Relaxed structures: HfMoO5

Films of HfMoO5 with (010) faces were cut to different thicknesses. Each has the bulk's composition, and bare surfaces. Indices refer to the conventional cell of the ordered crystal (Cm). The in-plane lattice was held at the bulk's, and all atoms relaxed.

HfMoO5 (Cm), relaxed in r2SCAN (VASP):
{"group": "Cm", "cell": {"a": 13.124, "b": 3.832, "c": 3.946, "beta": 90.47}, "sites": [["Hf", "2a", 0.1489, 0, 0.0276], ["Mo", "2a", 0.3539, 0.5, 0.9314], ["O", "2a", 0.1313, 0, 0.5239], ["O", "2a", 0.2026, 0.5, 0.0167], ["O", "2a", 0.327, 0, 0.996], ["O", "2a", 0.3504, 0.5, 0.4967], ["O", "2a", 0.486, 0.5, 0.0077]]}

HfMoO5 (Cm), relaxed in PBEsol (Quantum ESPRESSO):
{"group": "Cm", "cell": {"a": 13.133, "b": 3.819, "c": 3.919, "beta": 90.41}, "sites": [["Hf", "2a", 0.1494, 0, 0.0262], ["Mo", "2a", 0.3544, 0.5, 0.9353], ["O", "2a", 0.1286, 0, 0.5233], ["O", "2a", 0.2032, 0.5, 0.0164], ["O", "2a", 0.3276, 0, 0.9967], ["O", "2a", 0.3504, 0.5, 0.4955], ["O", "2a", 0.4864, 0.5, 0.0066]]}

The (010) surface of HfMoO5 (Cm), 3.8 Å film, relaxed in r2SCAN (VASP):
14
Lattice="3.9456 -0.0021 0 -0.0999 13.1238 0 0 0 14.9133" pbc="T T F"
O 0.036 2.575 5.759
O 1.851 4.847 6.082
Hf 3.81 4.804 6.59
O 3.819 10.135 6.751
O 3.818 6.665 7.305
O 1.913 8.416 7.328
Mo 0.235 1.921 7.353
O 3.868 0.103 7.608
O 1.963 1.854 7.585
Mo 0.185 8.483 7.56
O 3.869 3.573 8.163
Hf 3.76 11.366 8.323
O 1.801 11.409 8.832
O -0.014 9.137 9.154

The (010) surface of HfMoO5 (Cm), 3.8 Å film, relaxed in PBEsol (Quantum ESPRESSO):
14
Lattice="3.9189 -0.0003 0 -0.0933 13.1325 0 0 0 14.9133" pbc="T T F"
O 0.041 2.572 5.782
O 1.841 4.844 6.086
Hf 3.79 4.807 6.614
O 3.794 10.148 6.732
O 3.797 6.673 7.311
O 1.91 8.425 7.297
Mo 0.222 1.926 7.376
Mo 0.176 8.493 7.537
O 3.844 0.106 7.603
O 1.956 1.859 7.616
O 3.84 3.582 8.181
Hf 3.743 11.374 8.299
O 1.795 11.411 8.827
O -0.005 9.138 9.132

The (010) surface of HfMoO5 (Cm), 5.7 Å film, relaxed in r2SCAN (VASP):
21
Lattice="3.9456 -0.0021 0 -0.0999 13.1238 0 0 0 16.8266" pbc="T T F"
O 1.754 8.595 5.35
O 1.722 4.821 6.024
O 3.729 6.952 6.341
Hf 3.683 4.792 6.53
Mo 0.771 8.359 6.693
O 3.728 2.736 6.886
O 3.677 9.816 6.864
O 3.721 0.038 8.413
Mo 0.071 1.841 8.413
O 1.8 1.813 8.413
O 3.697 5.102 8.413
O 1.571 8.067 8.413
O 1.647 11.045 8.413
Hf 3.605 11.161 8.413
O 3.728 2.736 9.941
O 3.677 9.816 9.962
Mo 0.771 8.359 10.134
Hf 3.683 4.792 10.297
O 3.729 6.952 10.486
O 1.722 4.821 10.802
O 1.754 8.595 11.477

The (010) surface of HfMoO5 (Cm), 5.7 Å film, relaxed in PBEsol (Quantum ESPRESSO):
21
Lattice="3.9189 -0.0003 0 -0.0933 13.1325 0 0 0 16.8266" pbc="T T F"
O 1.751 8.597 5.365
O 1.715 4.824 6.014
O 3.709 6.962 6.362
Hf 3.665 4.804 6.536
Mo 0.765 8.377 6.707
O 3.704 2.746 6.897
O 3.648 9.837 6.853
O 3.694 0.031 8.413
Mo 0.06 1.837 8.413
O 1.795 1.797 8.413
O 3.675 5.114 8.413
O 1.568 8.078 8.413
O 1.639 11.003 8.413
Hf 3.586 11.168 8.413
O 3.704 2.746 9.93
O 3.648 9.837 9.973
Mo 0.765 8.377 10.12
Hf 3.665 4.804 10.291
O 3.709 6.962 10.465
O 1.715 4.824 10.813
O 1.751 8.597 11.461

The (010) surface of HfMoO5 (Cm), 7.7 Å film, relaxed in r2SCAN (VASP):
28
Lattice="3.9456 -0.0021 0 -0.0999 13.1238 0 0 0 18.7399" pbc="T T F"
O 0.032 9.214 5.376
O 1.848 4.392 5.856
Hf 3.813 4.503 6.34
O 3.833 6.511 6.352
O 3.898 2.386 6.763
Mo 0.187 8.262 6.752
O 1.926 8.191 7.026
O 1.799 11.598 8.034
O 3.866 4.371 8.343
O 3.831 9.411 8.334
Mo 0.216 2.176 8.502
Hf 3.763 11.522 8.517
O 1.941 2.303 8.599
O 3.909 0.446 8.892
O 3.859 7.008 9.848
O 1.891 8.865 10.141
Hf 3.813 4.96 10.222
Mo 0.166 8.738 10.238
O 3.881 2.849 10.406
O 3.816 10.933 10.397
O 1.849 5.036 10.706
O 1.976 1.629 11.713
Mo 0.237 1.7 11.987
O 3.848 8.948 11.977
Hf 3.763 11.065 12.4
O 3.783 13.073 12.388
O 1.798 10.954 12.884
O 0.082 2.652 13.364

The (010) surface of HfMoO5 (Cm), 7.7 Å film, relaxed in PBEsol (Quantum ESPRESSO):
28
Lattice="3.9189 -0.0003 0 -0.0933 13.1325 0 0 0 18.7399" pbc="T T F"
O 0.029 9.19 5.376
O 1.837 4.396 5.841
Hf 3.792 4.506 6.346
O 3.812 6.51 6.385
O 3.872 2.399 6.767
Mo 0.178 8.262 6.768
O 1.923 8.2 7.037
O 1.794 11.611 8.024
O 3.844 4.374 8.346
O 3.81 9.424 8.336
Mo 0.205 2.187 8.507
Hf 3.748 11.533 8.522
O 1.936 2.312 8.605
O 3.884 0.454 8.879
O 3.838 7.021 9.861
O 1.889 8.878 10.135
Hf 3.794 4.967 10.218
Mo 0.158 8.753 10.233
O 3.857 2.858 10.404
O 3.797 10.94 10.394
O 1.841 5.045 10.715
O 1.97 1.634 11.703
Mo 0.224 1.696 11.972
O 3.826 8.966 11.973
Hf 3.745 11.072 12.394
O 3.765 13.077 12.355
O 1.791 10.962 12.899
O 0.075 2.623 13.364

The (010) surface of HfMoO5 (Cm), 9.6 Å film, relaxed in r2SCAN (VASP):
35
Lattice="3.9456 -0.0021 0 -0.0999 13.1238 0 0 0 20.6532" pbc="T T F"
O 0.051 9.184 5.485
O 1.855 4.362 5.868
O 3.855 6.464 6.338
Hf 3.816 4.406 6.365
O 3.917 2.315 6.688
Mo 0.204 8.164 6.814
O 1.942 8.109 7.131
O 1.778 11.406 7.913
O 3.868 4.224 8.333
Mo 0.227 2.1 8.439
Hf 3.742 11.476 8.402
O 1.947 2.163 8.541
O 3.838 9.267 8.477
O 3.879 0.33 8.708
O 3.874 2.714 10.327
Hf 3.808 4.829 10.327
O 1.849 5.182 10.327
O 3.876 7.092 10.327
Mo 0.169 8.809 10.327
O 1.894 8.929 10.327
O 3.794 11.001 10.327
O 3.879 0.33 11.945
O 1.947 2.163 12.112
Mo 0.227 2.1 12.214
O 3.838 9.267 12.176
O 3.868 4.224 12.32
Hf 3.742 11.476 12.251
O 1.778 11.406 12.741
O 1.942 8.109 13.523
Mo 0.204 8.164 13.839
O 3.917 2.315 13.966
Hf 3.816 4.406 14.288
O 3.855 6.464 14.315
O 1.855 4.362 14.785
O 0.051 9.184 15.169

The (010) surface of HfMoO5 (Cm), 9.6 Å film, relaxed in PBEsol (Quantum ESPRESSO):
35
Lattice="3.9189 -0.0003 0 -0.0933 13.1325 0 0 0 20.6532" pbc="T T F"
O 0.043 9.151 5.479
O 1.845 4.363 5.861
Hf 3.796 4.404 6.378
O 3.832 6.46 6.386
O 3.894 2.32 6.693
Mo 0.189 8.167 6.834
O 1.935 8.125 7.142
O 1.774 11.422 7.9
O 3.845 4.214 8.342
Mo 0.219 2.104 8.445
Hf 3.728 11.491 8.407
O 1.945 2.165 8.547
O 3.815 9.286 8.481
O 3.856 0.335 8.71
O 3.852 2.72 10.327
Hf 3.791 4.832 10.327
O 1.841 5.213 10.327
O 3.854 7.11 10.327
Mo 0.159 8.826 10.327
O 1.89 8.949 10.327
O 3.776 11.017 10.327
O 3.856 0.335 11.943
O 1.945 2.165 12.106
Mo 0.219 2.104 12.208
O 3.815 9.286 12.172
Hf 3.728 11.491 12.246
O 3.845 4.214 12.311
O 1.774 11.422 12.753
O 1.935 8.125 13.512
Mo 0.189 8.167 13.819
O 3.894 2.32 13.96
Hf 3.796 4.404 14.275
O 3.832 6.46 14.267
O 1.845 4.363 14.792
O 0.043 9.151 15.175
